Computed properties of IrRu6In (P4/mmm)

This crystal was built from IrRh6Zn (P4/mmm) by replacing Zn by In, then replacing Rh by Ru.

Method
The geometry is from r2SCAN (500 eV cutoff) under symmetry constraints. Values from the hybrid HSE06, PBEsol and the machine-learned potential PET-OMat-S follow a separate relaxation.

Computing times, on virtual CPUs of a shared AMD EPYC server
Method | k-points | One run
r2SCAN | 10×10×5 | 68 s on 1 CPU
PBEsol | 10×10×5 | 54 s on 1 CPU
r2SCAN (second run) | 10×10×5 | 30 s on 1 CPU
HSE06 | 8×8×4 | 43 s on 6 CPUs
PET-OMat-S | n/a | under 1 s on 1 CPU
PBEsol+DMFT (w2dynamics) | 10×10×6 | not given
One run is the wall time to compute the 8-atom cell from scratch, at fixed geometry with those k-points, plus any analysis of its bands, orbitals and charges, which differs between methods. DMFT's k-points and times are for primitive cells, which can have fewer atoms, and one run covers its bands and all the iterations of its loop.

HSE06 tends to make a metal's bands too wide and its moments too large, so a GGA is often nearer to measurement. The density of states is a broadened average over interpolated bands, and can be 20% or more from the value at the Fermi level itself.

Properties
Property | r2SCAN | HSE06 | PBEsol | PET-OMat-S
Formation energy (eV/atom) | 0.164 | 0.191 | 0.178 | 0.182
Volume per atom (Å³) | 14.38 | 14.12 | 14.17 | 14.68
Bulk modulus (GPa) | 279 | 295 | 288 | 248
Density of states at E_F (states/eV per atom) | 1.15 | 0.85 | 1.16 | n/a
Shear modulus (GPa) | 133 | 145 | 139 | 113
Debye temperature from elasticity (K) | 434 | 451 | 442 | 402
Highest phonon at Γ (cm⁻¹) | n/a | n/a | 229 | 218

It has no band gap in r2SCAN, and the states at the Fermi level are mainly Ru d. It has none in HSE06 either. Dynamical mean-field theory (PBEsol+DMFT in w2dynamics; U = 4.7 eV and J = 0.62 eV on Ru d) describes the paramagnet at 600 K. Such results depend on U and J. The paramagnet is a Fermi liquid. It has a mass enhancement of 1.3 and no large unscreened d moment.

Stability
At 0 K, PBEsol finds no imaginary vibration at the zone centre. In r2SCAN it is unstable against its elements.

Structure
data_IrRu6In
_symmetry_space_group_name_H-M 'P4/mmm'
_symmetry_Int_Tables_number 123
_cell_length_a 3.842
_cell_length_b 3.842
_cell_length_c 7.791
_cell_angle_alpha 90
_cell_angle_beta 90
_cell_angle_gamma 90
loop_
_atom_site_label
_atom_site_fract_x
_atom_site_fract_y
_atom_site_fract_z
In1 0.5 0.5 0.5
Ru1 0 0 0
Ru2 0 0 0.5
Ru3 0 0.5 0.2359
Ir1 0.5 0.5 0